Ta2CO (P3m1)

Ta2CO was derived from Ta2CN (P3m1; itself made from TaN by substitution) by replacing N by O.

Method
The geometry is from r2SCAN (our DFT code, 500 eV cutoff) under symmetry constraints. Values from the hybrid HSE06 (our DFT code) follow a separate relaxation.

Computing times, on virtual CPUs of a shared AMD EPYC server
Method | k-points | One run
r2SCAN (our DFT code) | 14×14×7 | 39 s on 1 CPU
MS1 (VASP) | 14×14×7 | not given
r2SCAN+D3(BJ) (our DFT code) | 14×14×7 | 21 s on 1 CPU
HSE06 (our DFT code) | 11×11×6 | 27 s on 4 CPUs
HSE03 (our DFT code) | 11×11×6 | 27 s on 4 CPUs
One run is the wall time to compute the 4-atom cell from scratch, at fixed geometry with those k-points, plus any analysis of its bands, orbitals and charges, which differs between methods.

The formation energy's elemental references include diamond-cubic C. The plasma energy is the unscreened one, from the bands' slopes on the Fermi surface, which was sampled on a fine grid of its own, and not on the k-mesh. It is not the plasmon's energy, which is shifted by transitions between bands. Among metals that have been measured, Drude fits to optical data mostly come within 10% of such values for simple and noble metals. They are up to about 40% lower for transition metals and their compounds, and lower still for strongly correlated ones. The mean over directions is a root mean square, and can be far from the value in any one direction: here the values in the basal plane and along c differ by a factor of up to 1.8. Spin-orbit coupling can matter with Ta: in tests on metals with 5d elements, it lowered the plasma energy by 5% typically and 17% at most. The resistivity is only the part that phonons cause in a perfect, ordered crystal, by the Boltzmann equation with harmonic phonons and no thermal expansion. In tests, half of 74 compounds measured 1.1 to 2 times r2SCAN's value, or 1.2 to 2.1 times PBEsol's, in part from their defects. A quarter measured more, carbides often several times as much, and a few about a third less than was computed. Oxides are less sure: in IrO₂, both functionals give only about a quarter of a clean crystal's value. Spin-orbit coupling is left out, and can matter with Ta: in tests with Ta, W, Re, Ir and Pt, leaving it out put the resistivity 4 to 36% low. The mean over directions is the inverse of the mean conductivity, and is near a polycrystal's value. HSE06 tends to make a metal's bands too wide and its moments too large, so a GGA is often nearer to measurement.

Structure
data_Ta2CO
_symmetry_space_group_name_H-M 'P3m1'
_symmetry_Int_Tables_number 156
_cell_length_a 3.217
_cell_length_b 3.217
_cell_length_c 6.067
_cell_angle_alpha 90
_cell_angle_beta 90
_cell_angle_gamma 120
loop_
_atom_site_label
_atom_site_fract_x
_atom_site_fract_y
_atom_site_fract_z
C1 0.6667 0.3333 0.8798
O1 0.3333 0.6667 0.3376
Ta1 0.3333 0.6667 0.0043
Ta2 0.6667 0.3333 0.5482

Properties
Property | Method and value
Formation energy (eV/atom) | r2SCAN gives −0.946, HSE06 gives −0.852
Volume per atom (Å³) | r2SCAN gives 13.59, HSE06 gives 13.51
Resistivity from phonons at 300 K (mean over directions), in μΩ cm | r2SCAN gives 57.6
Drude plasma energy (mean over directions), in eV | r2SCAN gives 2.32

It has no band gap in r2SCAN, and the states at the Fermi level are mainly Ta d. It has none in HSE06 or HSE03 either.

Stability
At 0 K, r2SCAN finds no imaginary vibration in a supercell of 200 atoms, though the machine-learned potential MACE-MPA-0 finds it unstable, with imaginary vibration in a supercell of 16 atoms (down to 90i cm⁻¹).